Relaxed structures: La6Pd13Zn4

In La6Pd13Zn4, one Pd atom in 26 (6-fold site) was replaced by Co, In or Pt. All runs used one cell of 46 atoms, in which the atoms and the lattice relaxed.

La6Pd13Zn4 (Im-3m), relaxed in r2SCAN:
{"group": "Im-3m", "cell": {"a": 9.713}, "sites": [["La", "12e", 0, 0, 0.3045], ["Pd", "2a", 0, 0, 0], ["Pd", "24h", 0, 0.3288, 0.3288], ["Zn", "8c", 0.25, 0.25, 0.25]]}

La6Pd13Zn4 (Im-3m), relaxed in PBEsol:
{"group": "Im-3m", "cell": {"a": 9.61}, "sites": [["La", "12e", 0, 0, 0.3034], ["Pd", "2a", 0, 0, 0], ["Pd", "24h", 0, 0.3314, 0.3314], ["Zn", "8c", 0.25, 0.25, 0.25]]}

Co substituting for Pd (6-fold site) in La6Pd13Zn4 (Im-3m), 1 in 26, relaxed in r2SCAN:
{"group": "Pm-3m", "cell": {"a": 9.68}, "sites": [["Co", "1a", 0, 0, 0], ["La", "6e", 0, 0, 0.2939], ["La", "6f", 0.1956, 0.5, 0.5], ["Pd", "1b", 0.5, 0.5, 0.5], ["Pd", "12i", 0, 0.3291, 0.3291], ["Pd", "12j", 0.1694, 0.1694, 0.5], ["Zn", "8g", 0.2504, 0.2504, 0.2504]]}

Co substituting for Pd (6-fold site) in La6Pd13Zn4 (Im-3m), 1 in 26, relaxed in PBEsol:
{"group": "Pm-3m", "cell": {"a": 9.576}, "sites": [["Co", "1a", 0, 0, 0], ["La", "6e", 0, 0, 0.293], ["La", "6f", 0.1964, 0.5, 0.5], ["Pd", "1b", 0.5, 0.5, 0.5], ["Pd", "12i", 0, 0.3315, 0.3315], ["Pd", "12j", 0.1661, 0.1661, 0.5], ["Zn", "8g", 0.2506, 0.2506, 0.2506]]}

In substituting for Pd (6-fold site) in La6Pd13Zn4 (Im-3m), 1 in 26, relaxed in r2SCAN:
{"group": "Pm-3m", "cell": {"a": 9.758}, "sites": [["In", "1a", 0, 0, 0], ["La", "6e", 0, 0, 0.317], ["La", "6f", 0.197, 0.5, 0.5], ["Pd", "1b", 0.5, 0.5, 0.5], ["Pd", "12i", 0, 0.3319, 0.3319], ["Pd", "12j", 0.177, 0.177, 0.5], ["Zn", "8g", 0.2476, 0.2476, 0.2476]]}

In substituting for Pd (6-fold site) in La6Pd13Zn4 (Im-3m), 1 in 26, relaxed in PBEsol:
{"group": "Pm-3m", "cell": {"a": 9.655}, "sites": [["In", "1a", 0, 0, 0], ["La", "6e", 0, 0, 0.317], ["La", "6f", 0.1985, 0.5, 0.5], ["Pd", "1b", 0.5, 0.5, 0.5], ["Pd", "12i", 0, 0.3342, 0.3342], ["Pd", "12j", 0.1753, 0.1753, 0.5], ["Zn", "8g", 0.2466, 0.2466, 0.2466]]}

Pt substituting for Pd (6-fold site) in La6Pd13Zn4 (Im-3m), 1 in 26, relaxed in r2SCAN:
{"group": "Pm-3m", "cell": {"a": 9.712}, "sites": [["La", "6e", 0, 0, 0.3031], ["La", "6f", 0.1957, 0.5, 0.5], ["Pd", "1b", 0.5, 0.5, 0.5], ["Pd", "12i", 0, 0.3291, 0.3291], ["Pd", "12j", 0.1716, 0.1716, 0.5], ["Pt", "1a", 0, 0, 0], ["Zn", "8g", 0.2502, 0.2502, 0.2502]]}

Pt substituting for Pd (6-fold site) in La6Pd13Zn4 (Im-3m), 1 in 26, relaxed in PBEsol:
{"group": "Pm-3m", "cell": {"a": 9.61}, "sites": [["La", "6e", 0, 0, 0.3024], ["La", "6f", 0.1967, 0.5, 0.5], ["Pd", "1b", 0.5, 0.5, 0.5], ["Pd", "12i", 0, 0.3317, 0.3317], ["Pd", "12j", 0.1689, 0.1689, 0.5], ["Pt", "1a", 0, 0, 0], ["Zn", "8g", 0.2501, 0.2501, 0.2501]]}
